Relaxed structures: Hf2Zr3CN4

A uniaxial stress strained Hf2Zr3CN4 along [110]. Positive strain is tensile. The atoms and the rest of the lattice relaxed, so that the only stress is the imposed one.

Hf2Zr3CN4 (I4mm), -1% uniaxial strain along [110], relaxed in PBE (VASP):
{"group": "Fmm2", "cell": {"a": 4.544, "b": 4.597, "c": 23.082}, "sites": [["C", "4a", 0, 0, 0.2011], ["Hf", "4a", 0, 0, 0.2992], ["Hf", "4a", 0, 0, 0.9006], ["N", "4a", 0, 0, 0.3985], ["N", "4a", 0, 0, 0.5992], ["N", "4a", 0, 0, 0.8024], ["N", "4a", 0, 0, 0.9987], ["Zr", "4a", 0, 0, 0.1006], ["Zr", "4a", 0, 0, 0.4996], ["Zr", "4a", 0, 0, 0.7001]]}

Hf2Zr3CN4 (I4mm), +1% uniaxial strain along [110], relaxed in PBE (VASP):
{"group": "Fmm2", "cell": {"a": 4.583, "b": 4.636, "c": 22.992}, "sites": [["C", "4a", 0, 0, 0.799], ["Hf", "4a", 0, 0, 0.0995], ["Hf", "4a", 0, 0, 0.7007], ["N", "4a", 0, 0, 0.0015], ["N", "4a", 0, 0, 0.1977], ["N", "4a", 0, 0, 0.4006], ["N", "4a", 0, 0, 0.6013], ["Zr", "4a", 0, 0, 0.2999], ["Zr", "4a", 0, 0, 0.5002], ["Zr", "4a", 0, 0, 0.8996]]}

Hf2Zr3CN4 (I4mm), +2% uniaxial strain along [110], relaxed in PBE (VASP):
{"group": "Fmm2", "cell": {"a": 4.576, "b": 4.682, "c": 22.949}, "sites": [["C", "4a", 0, 0, 0.799], ["Hf", "4a", 0, 0, 0.0995], ["Hf", "4a", 0, 0, 0.7007], ["N", "4a", 0, 0, 0.0016], ["N", "4a", 0, 0, 0.1977], ["N", "4a", 0, 0, 0.4006], ["N", "4a", 0, 0, 0.6012], ["Zr", "4a", 0, 0, 0.3], ["Zr", "4a", 0, 0, 0.5001], ["Zr", "4a", 0, 0, 0.8997]]}

Hf2Zr3CN4 (I4mm), +2% uniaxial strain along [110], other dimensions held, relaxed in PBE (VASP):
{"group": "Fmm2", "cell": {"a": 4.59, "b": 4.682, "c": 23.037}, "sites": [["C", "4a", 0, 0, 0.7989], ["Hf", "4a", 0, 0, 0.0995], ["Hf", "4a", 0, 0, 0.7007], ["N", "4a", 0, 0, 0.0016], ["N", "4a", 0, 0, 0.1976], ["N", "4a", 0, 0, 0.4006], ["N", "4a", 0, 0, 0.6013], ["Zr", "4a", 0, 0, 0.3], ["Zr", "4a", 0, 0, 0.5002], ["Zr", "4a", 0, 0, 0.8996]]}
